Crystal record: Ba3ZrRu2O9 (P-3m1)

Ba3ZrRu2O9 was derived from Pb3ZrTi2O9 (P-3m1; itself made from PbTiO3 by substitution) by replacing Ti by Sn, then replacing Pb by Sr, then replacing Sr by Ba, then replacing Sn by Ru.

PBE: plane-wave DFT, gave the structure
MACE-MPA-0: machine-learned potential, relaxed for itself
r2SCAN: meta-GGA DFT, relaxed for itself

Computing times, on virtual CPUs of a shared Intel Xeon (Granite Rapids) server
Method | k-points | One run
PBE | 6×6×4 | 74 s on 1 CPU
r2SCAN | 6×6×4 | 1.8 min on 4 CPUs
MACE-MPA-0 | n/a | under 1 s on 1 CPU
One run is the wall time to compute the 15-atom cell from scratch, at fixed geometry with those k-points, plus any analysis of its bands, orbitals and charges, which differs between methods.

PBE often misses the gap of magnetic compounds like this one. The spins were started parallel, and another order may lie lower.

The crystal is trigonal (P-3m1). Its primitive cell in POSCAR format:
Ba3ZrRu2O9
1.0
5.783 0 0
-2.8915 5.0082 0
0 0 7.0963
O Ru Zr Ba
9 2 1 3
Direct
0.6588 0.8294 0.3283
0.1706 0.3412 0.3283
0.8294 0.1706 0.6717
0 0.5 0
0.5 0 0
0.1706 0.8294 0.3283
0.3412 0.1706 0.6717
0.8294 0.6588 0.6717
0.5 0.5 0
0.3333 0.6667 0.1624
0.6667 0.3333 0.8376
0 0 0.5
0.6667 0.3333 0.3258
0 0 0
0.3333 0.6667 0.6742

Property | Method and value
Formation energy (eV/atom) | PBE gives −2.285, MACE-MPA-0 gives −2.388, r2SCAN gives −2.571
Spin moment per atom (μB) | PBE gives 0.27, r2SCAN gives 0.27
Volume per atom (Å³) | PBE gives 13.70, MACE-MPA-0 gives 14.01, r2SCAN gives 13.46
Bulk modulus (GPa) | PBE gives 160, MACE-MPA-0 gives 156

It has no band gap in PBE, and the states at the Fermi level are mainly Ru d and O p.

At 0 K, MACE-MPA-0 finds no imaginary vibration in a supercell of 60 atoms.